Relaxed structures: ReI3

In ReI3, one Re atom in 6 (7-fold site) was replaced by Mn, Mo or W. All runs used one cell of 24 atoms, in which the atoms and the lattice relaxed.

ReI3 (P21/m), relaxed in r2SCAN+rVV10:
{"group": "P2_1/m", "cell": {"a": 8.829, "b": 11.368, "c": 9.309, "beta": 109.73}, "sites": [["I", "2e", 0.1087, 0.75, 0.6067], ["I", "2e", 0.1539, 0.25, 0.8692], ["I", "2e", 0.4619, 0.25, 0.5635], ["I", "4f", 0.1535, 0.5906, 0.9829], ["I", "4f", 0.1724, 0.0083, 0.387], ["I", "4f", 0.4758, 0.09, 0.1946], ["Re", "2e", 0.1747, 0.25, 0.3642], ["Re", "4f", 0.1697, 0.1411, 0.1385]]}

ReI3 (P21/m), relaxed in rVV10:
{"group": "P2_1/m", "cell": {"a": 8.829, "b": 11.551, "c": 9.223, "beta": 109.81}, "sites": [["I", "2e", 0.1077, 0.75, 0.599], ["I", "2e", 0.1538, 0.25, 0.8622], ["I", "2e", 0.4731, 0.25, 0.5769], ["I", "4f", 0.1564, 0.5915, 0.9826], ["I", "4f", 0.1774, 0.008, 0.3953], ["I", "4f", 0.4836, 0.0903, 0.1943], ["Re", "2e", 0.1806, 0.25, 0.3723], ["Re", "4f", 0.1731, 0.141, 0.1398]]}

Mn substituting for Re (7-fold site) in ReI3 (P21/m), 1 in 6, spin-polarized, relaxed in r2SCAN+rVV10:
24
Lattice="-8.8002 0.0237 0.0683 3.1194 -0.0462 -8.691 0.0274 -11.3992 -0.0508" pbc="T T T"
I 1.698 -4.759 -8.584
I 1.697 -1.07 -8.514
I 1.367 -8.605 -7.57
Mn -4.568 -4.227 -7.505
Re -4.597 -1.579 -7.412
I -2.032 -4.743 -7.023
I -2.056 -1.018 -6.933
Re -5.236 -2.846 -5.446
I -5.304 -5.548 -5.335
I 0.964 -2.87 -5.234
I -5.352 -0.112 -5.229
I -2.319 -8.573 -4.963
I -3.342 -2.847 -3.669
I -0.295 -11.308 -3.413
I -6.608 -8.518 -3.417
I -0.326 -5.813 -3.432
Re -0.402 -8.557 -3.224
I -3.583 -10.371 -1.722
I -3.588 -6.739 -1.717
Re -1.053 -9.794 -1.241
Re -1.057 -7.316 -1.243
I -7.091 -2.822 -1.016
I -7.373 -10.319 -0.113
I -7.388 -6.705 -0.127

Mn substituting for Re (7-fold site) in ReI3 (P21/m), 1 in 6, spin-polarized, relaxed in rVV10:
24
Lattice="-8.7861 0.0272 0.0419 3.0886 -0.0059 -8.6567 0.0318 -11.4907 0.0045" pbc="T T T"
I 1.693 -4.709 -8.487
I 1.649 -1.061 -8.495
I 1.33 -8.617 -7.449
Mn -4.589 -4.121 -7.407
Re -4.6 -1.615 -7.407
I -2.068 -4.676 -6.965
I -2.042 -1.024 -6.92
Re -5.237 -2.893 -5.435
I -5.306 -5.634 -5.283
I 0.92 -2.887 -5.177
I -5.367 -0.088 -5.191
I -2.358 -8.625 -4.993
I -3.341 -2.857 -3.609
I -0.296 -11.407 -3.409
I -6.563 -8.569 -3.428
I -0.324 -5.82 -3.433
Re -0.41 -8.609 -3.222
I -3.635 -10.448 -1.667
I -3.635 -6.744 -1.664
Re -1.061 -9.864 -1.199
Re -1.061 -7.345 -1.2
I -7.034 -2.897 -1.085
I -7.321 -10.396 -0.095
I -7.334 -6.728 -0.104

Mo substituting for Re (7-fold site) in ReI3 (P21/m), 1 in 6, spin-polarized, relaxed in r2SCAN+rVV10:
24
Lattice="-8.8223 -0.0253 0.0667 3.1269 -0.0228 -8.7096 -0.025 -11.4755 -0.0302" pbc="T T T"
I 1.687 -4.75 -8.592
I 1.717 -1.027 -8.519
I 1.36 -8.618 -7.571
Mo -4.596 -4.191 -7.471
Re -4.607 -1.62 -7.433
I -2.046 -4.801 -6.996
I -2.08 -1.06 -6.933
Re -5.257 -2.905 -5.481
I -5.369 -5.645 -5.25
I 0.972 -2.875 -5.272
I -5.355 -0.147 -5.244
I -2.381 -8.641 -4.955
I -3.373 -2.902 -3.7
I -0.369 -11.378 -3.398
I -6.695 -8.656 -3.43
I -0.373 -5.878 -3.433
Re -0.46 -8.627 -3.218
I -3.63 -10.433 -1.669
I -3.633 -6.818 -1.705
Re -1.094 -9.852 -1.221
Re -1.096 -7.373 -1.238
I -7.1 -2.817 -1.086
I -7.434 -10.439 -0.115
I -7.431 -6.828 -0.148

Mo substituting for Re (7-fold site) in ReI3 (P21/m), 1 in 6, spin-polarized, relaxed in rVV10:
24
Lattice="-8.8287 -0.0749 0.0913 3.1541 -0.0422 -8.6255 -0.0895 -11.6207 -0.0782" pbc="T T T"
I 1.676 -4.788 -8.553
I 1.716 -1.075 -8.423
I 1.334 -8.724 -7.474
Mo -4.564 -4.32 -7.376
Re -4.58 -1.757 -7.308
I -1.968 -4.929 -6.976
I -2.003 -1.17 -6.862
Re -5.215 -3.026 -5.31
I 0.976 -2.909 -5.156
I -2.505 -8.763 -5.069
I -5.354 -5.799 -5.134
I -5.304 -0.219 -5.077
I -0.465 -11.529 -3.472
I -6.753 -8.835 -3.48
I -0.436 -5.943 -3.518
I -3.279 -2.997 -3.518
Re -0.551 -8.731 -3.303
I -3.761 -10.548 -1.667
I -3.755 -6.883 -1.706
Re -1.176 -9.968 -1.258
Re -1.17 -7.443 -1.277
I -7.099 -2.907 -1.134
I -7.45 -6.972 -0.166
I -7.481 -10.619 -0.132

W substituting for Re (7-fold site) in ReI3 (P21/m), 1 in 6, spin-polarized, relaxed in r2SCAN+rVV10:
24
Lattice="-8.827 -0.0248 0.0682 3.13 -0.0088 -8.7238 -0.0252 -11.4685 -0.0131" pbc="T T T"
I 1.697 -4.731 -8.579
I 1.72 -1.017 -8.552
I 1.362 -8.605 -7.574
W -4.603 -4.178 -7.465
Re -4.608 -1.602 -7.453
I -2.064 -4.79 -6.981
I -2.072 -1.038 -6.964
Re -5.265 -2.883 -5.485
I -5.379 -5.635 -5.252
I 0.966 -2.87 -5.27
I -5.356 -0.126 -5.268
I -2.374 -8.619 -4.944
I -3.383 -2.894 -3.694
I -0.366 -11.363 -3.398
I -6.693 -8.64 -3.417
I -0.364 -5.861 -3.411
Re -0.454 -8.612 -3.206
I -3.627 -10.423 -1.669
I -3.63 -6.807 -1.689
Re -1.094 -9.846 -1.216
Re -1.096 -7.367 -1.224
I -7.108 -2.851 -1.082
I -7.437 -10.44 -0.11
I -7.435 -6.826 -0.122

W substituting for Re (7-fold site) in ReI3 (P21/m), 1 in 6, spin-polarized, relaxed in rVV10:
24
Lattice="-8.8294 -0.0668 0.0846 3.1478 -0.0347 -8.6444 -0.0797 -11.6209 -0.0663" pbc="T T T"
I 1.679 -4.781 -8.551
I 1.709 -1.069 -8.455
I 1.333 -8.725 -7.485
W -4.573 -4.306 -7.392
Re -4.586 -1.737 -7.34
I -1.984 -4.919 -6.975
I -2.004 -1.144 -6.894
Re -5.227 -3.004 -5.33
I -5.36 -5.789 -5.152
I 0.963 -2.906 -5.165
I -2.491 -8.75 -5.06
I -5.312 -0.196 -5.109
I -0.454 -11.524 -3.473
I -6.74 -8.819 -3.48
I -0.423 -5.934 -3.502
I -3.293 -2.983 -3.53
Re -0.537 -8.727 -3.294
I -3.751 -10.547 -1.671
I -3.744 -6.881 -1.699
Re -1.168 -9.971 -1.255
Re -1.162 -7.447 -1.268
I -7.099 -2.926 -1.14
I -7.443 -6.967 -0.156
I -7.471 -10.618 -0.136
